Relaxed structures: Ru5Si3

Films of Ru5Si3 with (100) faces were cut to different thicknesses. Each has the bulk's composition, and bare surfaces. The in-plane lattice was held at the bulk's, and all atoms relaxed.

Ru5Si3 (Pbam), relaxed in LDA (VASP):
{"group": "Pbam", "cell": {"a": 5.184, "b": 9.729, "c": 3.995}, "sites": [["Ru", "2c", 0, 0.5, 0], ["Ru", "4g", 0.1569, 0.7724, 0], ["Ru", "4h", 0.166, 0.1096, 0.5], ["Si", "2a", 0, 0, 0], ["Si", "4h", 0.1333, 0.3639, 0.5]]}

The (100) surface of Ru5Si3 (Pbam), 5.2 Å film, relaxed in LDA (VASP):
16
Lattice="9.7287 0 0 0 3.9947 0 0 0 17.3136" pbc="T T F"
Ru 1.207 1.997 6.535
Ru 7.3 0 6.816
Si 3.51 1.997 7.035
Si 0.058 0 7.107
Ru 4.993 0 7.742
Ru 8.472 1.997 7.882
Ru 2.399 0 7.968
Si 6.112 1.997 8.341
Si 1.248 1.997 8.972
Ru 7.263 0 9.346
Ru 3.608 1.997 9.431
Ru 0.128 0 9.571
Si 4.923 0 10.207
Si 8.375 1.997 10.278
Ru 2.435 0 10.498
Ru 6.071 1.997 10.778

The (100) surface of Ru5Si3 (Pbam), 7.8 Å film, relaxed in LDA (VASP):
24
Lattice="9.7287 0 0 0 3.9947 0 0 0 19.9058" pbc="T T F"
Ru 7.547 0 6.583
Ru 1.035 1.997 6.696
Si 3.418 1.997 7.163
Si 6.347 1.997 7.271
Si 9.724 0 7.398
Ru 4.867 0 7.595
Ru 2.284 0 8.209
Ru 8.556 1.997 8.331
Ru 7.086 0 9.056
Si 1.177 1.997 9.113
Ru 3.586 1.997 9.565
Ru 0 0 9.953
Si 4.864 0 9.953
Ru 6.143 1.997 10.341
Si 8.552 1.997 10.793
Ru 2.643 0 10.85
Ru 1.173 1.997 11.575
Ru 7.445 0 11.697
Ru 4.862 0 12.311
Si 0.005 0 12.508
Si 3.381 1.997 12.635
Si 6.31 1.997 12.743
Ru 8.694 1.997 13.21
Ru 2.182 0 13.323

The (100) surface of Ru5Si3 (Pbam), 10.4 Å film, relaxed in LDA (VASP):
32
Lattice="9.7287 0 0 0 3.9947 0 0 0 22.498" pbc="T T F"
Ru 7.557 0 6.528
Ru 1.043 1.997 6.674
Si 3.452 1.997 7.02
Si 6.368 1.997 7.253
Si 9.724 0 7.374
Ru 4.906 0 7.571
Ru 2.332 0 8.138
Ru 8.552 1.997 8.221
Ru 7.069 0 9.072
Si 1.254 1.997 9.124
Ru 3.699 1.997 9.346
Ru 0.014 0 9.876
Si 4.94 0 10.005
Si 8.334 1.997 10.556
Ru 2.669 0 10.795
Ru 5.915 1.997 10.955
Ru 1.051 1.997 11.543
Ru 7.534 0 11.703
Si 3.47 1.997 11.942
Si 0.076 0 12.493
Ru 4.879 0 12.622
Ru 8.563 1.997 13.152
Ru 2.205 0 13.425
Si 6.118 1.997 13.374
Ru 3.687 1.997 14.277
Ru 7.197 0 14.36
Ru 0.042 0 14.927
Si 4.86 0 15.124
Si 1.503 1.997 15.245
Si 8.316 1.997 15.478
Ru 5.907 1.997 15.824
Ru 2.693 0 15.97

The (100) surface of Ru5Si3 (Pbam), 13.0 Å film, relaxed in LDA (VASP):
40
Lattice="9.7287 0 0 0 3.9947 0 0 0 25.0902" pbc="T T F"
Ru 7.575 0 6.556
Ru 0.989 1.997 6.699
Si 3.4 1.997 6.978
Si 6.374 1.997 7.297
Si 9.717 0 7.423
Ru 4.905 0 7.539
Ru 2.334 0 8.106
Ru 8.546 1.997 8.281
Ru 7.064 0 9.069
Si 1.31 1.997 9.192
Ru 3.748 1.997 9.289
Ru 0.018 0 9.912
Si 4.926 0 9.988
Si 8.405 1.997 10.647
Ru 2.646 0 10.753
Ru 5.963 1.997 10.862
Ru 1.043 1.997 11.641
Ru 7.541 0 11.726
Si 3.524 1.997 11.864
Si 0 0 12.545
Ru 4.864 0 12.545
Si 6.205 1.997 13.226
Ru 2.188 0 13.364
Ru 8.685 1.997 13.449
Ru 3.765 1.997 14.228
Ru 7.083 0 14.337
Si 1.324 1.997 14.443
Si 4.802 0 15.102
Ru 9.71 0 15.178
Ru 5.981 1.997 15.802
Si 8.419 1.997 15.899
Ru 2.665 0 16.021
Ru 1.183 1.997 16.809
Ru 7.395 0 16.984
Ru 4.824 0 17.551
Si 0.012 0 17.667
Si 3.354 1.997 17.793
Si 6.329 1.997 18.112
Ru 8.739 1.997 18.391
Ru 2.154 0 18.534
